Monoclinic ZrPt3Si2Ge2 from first principles

This crystal was modelled from TiPt3Si2Ge2 (Pm; itself made from PtSi by substitution) by replacing Ti by Zr.

Structure relaxed by PBE in the program GPAW. Relaxed separately: the machine-learned potential PET-OMat-S.

Computing times, on virtual CPUs of a shared server
Method | k-points | One run
PBE (GPAW) | 6×10×6 | 2.4 min on 8 CPUs
PET-OMat-S | n/a | under 1 s on 1 CPU
One run is the wall time to compute the 8-atom cell from scratch, at fixed geometry with those k-points, plus any analysis of its bands, orbitals and charges, which differs between methods.

The density of states is a broadened average over interpolated bands, and can be 20% or more from the value at the Fermi level itself.

Method | Formation energy (eV/atom) | Volume per atom (Å³) | Bulk modulus (GPa) | Density of states at E_F (states/eV per atom)
PBE | −0.516 | 17.37 | n/a | 0.39
PET-OMat-S | −0.529 | 17.27 | 129 | n/a

It has no band gap in PBE, and the states at the Fermi level are mainly Pt d and Zr d.

At 0 K, PET-OMat-S finds a vibration that is very soft or unstable.

{"space_group": "Pm (No. 6)", "abc_angstrom": [5.829, 3.79, 6.293], "angles": [90, 92.21, 90], "sites": [["Si", "1a", 0.893, 0, 0.7467], ["Si", "1b", 0.137, 0.5, 0.2742], ["Zr", "1b", 0.7082, 0.5, 0.4874], ["Ge", "1a", 0.6119, 0, 0.1709], ["Ge", "1b", 0.4021, 0.5, 0.807], ["Pt", "1a", 0.2099, 0, 0.5015], ["Pt", "1a", 0.2083, 0, 0.0158], ["Pt", "1b", 0.8296, 0.5, 0.9966]]}